Crystal record: TaVW6S12Se4 (Imm2)

This crystal was derived from NbW3S6Se2 (P-6m2; itself made from WS2 by substitution) by replacing 50% of the Nb by Ta in an ordered pattern, then replacing Nb by V.

How was it computed?
We optimised the atoms and lattice with plane-wave rVV10 in the DFT code, keeping the symmetry. We then ran r2SCAN+D3(BJ) on the result.

Computing times, on virtual CPUs of a shared AMD EPYC server
Method | k-points | One run
rVV10 | 9×9×9 | 6.6 min on 16 CPUs
r2SCAN+D3(BJ) | 9×9×9 | 4 min on 16 CPUs
HISS | 5×5×5 | 3.6 min on 16 CPUs
HSE06+D3(BJ) | 5×5×5 | 3.9 min on 16 CPUs
One run is the wall time to compute the 24-atom cell from scratch, at fixed geometry with those k-points, plus any analysis of its bands, orbitals and charges, which differs between methods.

The formation energy's elemental references include the S8 molecule. The density of states is a broadened average over interpolated bands, and can be 20% or more from the value at the Fermi level itself. The spins were started parallel, and another order may lie lower. The geometry comes from the rVV10 functional, which tends to make lattice constants too large, by up to about 3%.

Where are the atoms?
data_TaVW6S12Se4
_symmetry_space_group_name_H-M 'Imm2'
_symmetry_Int_Tables_number 44
_cell_length_a 3.264
_cell_length_b 50.474
_cell_length_c 5.65
_cell_angle_alpha 90
_cell_angle_beta 90
_cell_angle_gamma 90
loop_
_atom_site_label
_atom_site_fract_x
_atom_site_fract_y
_atom_site_fract_z
S1 0 0.2811 0.6665
S2 0 0.2189 0.6665
S3 0 0.0962 0.3331
S4 0 0.4038 0.3328
S5 0 0.1583 0.3328
S6 0 0.3417 0.333
Se1 0 0.4656 0.6593
Se2 0 0.0334 0.6755
Ta1 0 0 0.335
V1 0 0.5 0.3344
W1 0 0.3728 0.6663
W2 0 0.1273 0.6663
W3 0 0.25 0.3332

What does the calculation predict?
Formation energy (eV/atom): rVV10 gives −0.821
Spin moment per atom (μB): rVV10 gives 0.07, r2SCAN+D3(BJ) gives 0.08
Volume per atom (Å³): rVV10 gives 19.39
Density of states within 0.4 eV of E_F (states/eV per atom): rVV10 gives 0.17, r2SCAN+D3(BJ) gives 0.07

It has no band gap in rVV10, and the states at the Fermi level are mainly V d, Se p and Ta d.